Crystal record: Pb2GeSiS8 (C2/m)

Pb2GeSiS8 was derived from Sn2GeSiO8 (C2/m; itself made from SnO2 by substitution) by replacing Sn by Pb, then replacing O by S.

The geometry is from r2SCAN (our DFT code, 500 eV cutoff) under symmetry constraints. Values from the hybrid HSE06 (our DFT code) and PBEsol (our DFT code) follow a separate relaxation.

Computing times, on virtual CPUs of a shared AMD EPYC server
Method | k-points | One run
r2SCAN (our DFT code) | 5×5×6 | 82 s on 1 CPU
PBEsol (our DFT code) | 5×5×6 | 55 s on 1 CPU
SCAN+rVV10 (VASP) | 5×5×6 | not given
r2SCAN+rVV10 (our DFT code) | 5×5×6 | 62 s on 1 CPU
HSE06 (our DFT code) | 5×5×6 | 65 s on 6 CPUs
HSE12s (VASP) | 3×3×3 | not given
One run is the wall time to compute the 12-atom cell from scratch, at fixed geometry with those k-points, plus any analysis of its bands, orbitals and charges, which differs between methods.

A machine-learned potential finds that this structure, once disturbed, distorts and gains at least 294 meV per atom. Spin-orbit coupling is left out of the properties listed below, though the crystal holds Pb. The formation energy's elemental references include the S8 molecule. The density of states is a broadened average over interpolated bands, and can be 20% or more from the value at the Fermi level itself.

The crystal is monoclinic (C2/m). Its primitive cell in extended XYZ format, in Å:
12
Lattice="6.2255 -3.6753 -0.198 6.2255 3.6753 -0.198 -0.2157 0 5.8132" pbc="T T T"
S 7 1.673 4.443
S 5.235 -1.673 0.974
S 10.88 0 3.547
S 8.381 0 0.853
S 7 -1.673 4.443
S 5.235 1.673 0.974
S 3.855 0 4.565
S 1.355 0 1.87
Si 6.226 0 -0.198
Ge 0 0 0
Pb 3.005 -1.838 2.808
Pb 3.005 1.838 2.808

Property | Method and value
Band gap (eV) | r2SCAN gives 0.04, HSE06 gives 0.51, PBEsol gives 0.00
Formation energy (eV/atom) | r2SCAN gives −0.093, HSE06 gives 0.027, PBEsol gives −0.084
Volume per atom (Å³) | r2SCAN gives 22.14, HSE06 gives 21.66, PBEsol gives 21.79
Density of states within 0.4 eV of E_F (states/eV per atom) | PBEsol gives 0.39
Highest phonon at Γ (cm⁻¹) | r2SCAN gives 395, PBEsol gives 404

At 0 K, r2SCAN finds it unstable, with imaginary vibration at the zone centre (down to 61i cm⁻¹).